Relaxed structures: GaAs

In GaAs at 4 GPa, every Ga atom was replaced by Al or In. Each began in the structure of GaAs, and the atoms and the lattice relaxed at 4 GPa within its symmetry.

AlAs (P63/mmc), at 4 GPa, relaxed in PBEsol (VASP):
{"group": "P6_3/mmc", "cell": {"a": 3.685, "c": 5.899}, "sites": [["Al", "2a", 0, 0, 0], ["As", "2c", "1/3", "2/3", 0.25]]}

InAs (P63/mmc), at 4 GPa, relaxed in PBEsol (VASP):
{"group": "P6_3/mmc", "cell": {"a": 3.876, "c": 6.7}, "sites": [["As", "2c", "1/3", "2/3", 0.25], ["In", "2a", 0, 0, 0]]}
